Orthorhombic EuClI from first principles

The starting structure is Materials Project mp-1212725.

VASP relaxed the atoms and the lattice in PBE+U, with PBE PAW potentials (Cl, I, Eu), a 520 eV cutoff, Gaussian smearing of 0.05 eV, U = 6 eV on Eu f and 3×5×3 k-points along the computed cell's own vectors. The spins are collinear and spin–orbit coupling is left out, so no moment has an orbital part. An atom's moment is the part within a sphere round it, so the atoms' moments needn't add up to the cell's. In a test, a search of spin orders like the one below ended with antiparallel spins for three in four known antiferromagnets, and with parallel ones for seven in eight ferromagnets.

Computing times, on virtual CPUs of a shared Intel Xeon server
Method | k-points | Work | Runs | Total CPU time
PBE+U (VASP) | 3×5×3 | 1 cell of 12 atoms, relaxed | 6 | 20 h
A total includes any relaxation, mostly from another method's geometry, and further runs for band edges, spin states, other properties or references, whose cells and meshes can differ.

The PBE+U formation energy is against the pure elements, each relaxed by the same method. It includes the fitted corrections of Wang et al. (2021) that the Materials Project uses: −0.614 eV for each Cl and −0.379 eV for each I. In a test on known compounds, such values lay typically 0.05 eV per atom from measured enthalpies, and over 0.18 in one case of ten. It doesn't show whether the crystal is stable against other compounds.

The crystal is orthorhombic, Pnma (No. 62), with a = 8.316 Å, b = 4.741 Å, c = 9.578 Å. These and the sites are of the conventional cell, and the computed one has 12 atoms.

Element | Site | Position | Spin moment in PBE+U (μB)
Cl | 4c | 0.3567, 1/4, 0.4360 | −0.02
I | 4c | 0.0265, 3/4, 0.3317 | −0.02
Eu | 4c | 0.2138, 1/4, 0.1199 | 6.74

Net spin moment of the 12-atom cell: PBE+U gives 28.00 μB
Formation energy: PBE+U gives −2.389 eV/atom
Volume: PBE+U gives 31.47 Å³ per atom

In PBE+U the state given has parallel spins, and a gap at the computed k-points. Its spins started with sizes of 7 μB on Eu. The crystal was first relaxed from a start with parallel spins, and two other patterns of signs were then tried at that geometry. The first state is the one given. The nearest other had antiparallel spins that cancel, and lay within 1 meV per atom of Eu of it, above or below. So small a difference leaves the true order open. The relaxation kept the symmetry of the atoms and their starting spins. Any distortions of under 0.02 Å were then averaged out.